Relaxed structures: Ca2SiO4

In Ca2SiO4, one Ca atom in 10 was replaced by Mg or Ag. All runs used one cell of 35 atoms, in which the atoms and the lattice relaxed.

Ca2SiO4 (I4/mmm), relaxed in OFR2 (VASP):
{"group": "I4/mmm", "cell": {"a": 3.567, "c": 11.615}, "sites": [["Ca", "4e", 0, 0, 0.3536], ["O", "4c", 0, 0.5, 0], ["O", "4e", 0, 0, 0.1563], ["Si", "2a", 0, 0, 0]]}

Mg substituting for Ca in Ca2SiO4 (I4/mmm), 1 in 10, relaxed in r2SCAN (our DFT code):
{"group": "I4", "cell": {"a": 7.941, "c": 11.575}, "sites": [["Ca", "2a", 0, 0, 0.446], ["Ca", "8c", 0.0989, 0.2985, 0.9469], ["Ca", "8c", 0.1023, 0.3007, 0.6535], ["Mg", "2a", 0, 0, 0.1494], ["O", "2a", 0, 0, 0.644], ["O", "2a", 0, 0, 0.9635], ["O", "4b", 0, 0.5, 0.297], ["O", "8c", 0.0985, 0.2921, 0.1443], ["O", "8c", 0.0988, 0.3014, 0.4557], ["O", "8c", 0.0996, 0.8015, 0.3004], ["O", "8c", 0.1001, 0.8006, 0.8004], ["Si", "2a", 0, 0, 0.7994], ["Si", "8c", 0.0987, 0.298, 0.2997]]}

Mg substituting for Ca in Ca2SiO4 (I4/mmm), 1 in 10, relaxed in PBEsol (our DFT code):
{"group": "I4", "cell": {"a": 7.942, "c": 11.518}, "sites": [["Ca", "2a", 0, 0, 0.446], ["Ca", "8c", 0.099, 0.2988, 0.9469], ["Ca", "8c", 0.1025, 0.3005, 0.6535], ["Mg", "2a", 0, 0, 0.149], ["O", "2a", 0, 0, 0.6433], ["O", "2a", 0, 0, 0.9634], ["O", "4b", 0, 0.5, 0.2969], ["O", "8c", 0.0987, 0.2925, 0.1434], ["O", "8c", 0.0988, 0.3016, 0.4566], ["O", "8c", 0.0997, 0.8013, 0.3005], ["O", "8c", 0.1001, 0.8004, 0.8004], ["Si", "2a", 0, 0, 0.7998], ["Si", "8c", 0.0989, 0.2982, 0.2998]]}

Mg substituting for Ca in Ca2SiO4 (I4/mmm), 1 in 10, relaxed in OFR2 (VASP):
{"group": "I4", "cell": {"a": 7.943, "c": 11.555}, "sites": [["Ca", "2a", 0, 0, 0.4462], ["Ca", "8c", 0.0989, 0.2986, 0.947], ["Ca", "8c", 0.1027, 0.3007, 0.6534], ["Mg", "2a", 0, 0, 0.1482], ["O", "2a", 0, 0, 0.6431], ["O", "2a", 0, 0, 0.9637], ["O", "4b", 0, 0.5, 0.2964], ["O", "8c", 0.0982, 0.291, 0.1434], ["O", "8c", 0.0988, 0.3021, 0.4568], ["O", "8c", 0.0997, 0.8014, 0.301], ["O", "8c", 0.1001, 0.8003, 0.8002], ["Si", "2a", 0, 0, 0.7996], ["Si", "8c", 0.0987, 0.298, 0.2998]]}

Ag substituting for Ca in Ca2SiO4 (I4/mmm), 1 in 10, spin-polarized, relaxed in r2SCAN (our DFT code):
{"group": "I4", "cell": {"a": 7.963, "c": 11.687}, "sites": [["Ag", "2a", 0, 0, 0.1374], ["Ca", "2a", 0, 0, 0.4447], ["Ca", "8c", 0.0981, 0.2977, 0.9465], ["Ca", "8c", 0.1047, 0.3017, 0.6543], ["O", "2a", 0, 0, 0.6425], ["O", "2a", 0, 0, 0.9511], ["O", "4b", 0, 0.5, 0.3002], ["O", "8c", 0.0985, 0.7997, 0.7981], ["O", "8c", 0.0996, 0.3008, 0.1468], ["O", "8c", 0.1017, 0.7975, 0.3043], ["O", "8c", 0.1018, 0.303, 0.4562], ["Si", "2a", 0, 0, 0.7944], ["Si", "8c", 0.0988, 0.2983, 0.3012]]}

Ag substituting for Ca in Ca2SiO4 (I4/mmm), 1 in 10, spin-polarized, relaxed in PBEsol (our DFT code):
{"group": "I4", "cell": {"a": 7.961, "c": 11.629}, "sites": [["Ag", "2a", 0, 0, 0.5371], ["Ca", "2a", 0, 0, 0.8448], ["Ca", "8c", 0.0976, 0.2971, 0.3466], ["Ca", "8c", 0.1055, 0.302, 0.0542], ["O", "2a", 0, 0, 0.0411], ["O", "2a", 0, 0, 0.3507], ["O", "4b", 0, 0.5, 0.1997], ["O", "8c", 0.0982, 0.7993, 0.1974], ["O", "8c", 0.099, 0.2996, 0.5461], ["O", "8c", 0.1019, 0.7971, 0.7054], ["O", "8c", 0.1023, 0.3039, 0.8572], ["Si", "2a", 0, 0, 0.1938], ["Si", "8c", 0.0988, 0.2983, 0.7013]]}

Ag substituting for Ca in Ca2SiO4 (I4/mmm), 1 in 10, spin-polarized, relaxed in OFR2 (VASP):
{"group": "I4", "cell": {"a": 7.964, "c": 11.664}, "sites": [["Ag", "2a", 0, 0, 0.1372], ["Ca", "2a", 0, 0, 0.445], ["Ca", "8c", 0.0978, 0.2973, 0.9467], ["Ca", "8c", 0.1052, 0.3019, 0.6542], ["O", "2a", 0, 0, 0.6412], ["O", "2a", 0, 0, 0.951], ["O", "4b", 0, 0.5, 0.2998], ["O", "8c", 0.0983, 0.7993, 0.7975], ["O", "8c", 0.0992, 0.2999, 0.1459], ["O", "8c", 0.1019, 0.7972, 0.305], ["O", "8c", 0.1021, 0.3036, 0.4573], ["Si", "2a", 0, 0, 0.7941], ["Si", "8c", 0.0988, 0.2983, 0.3013]]}
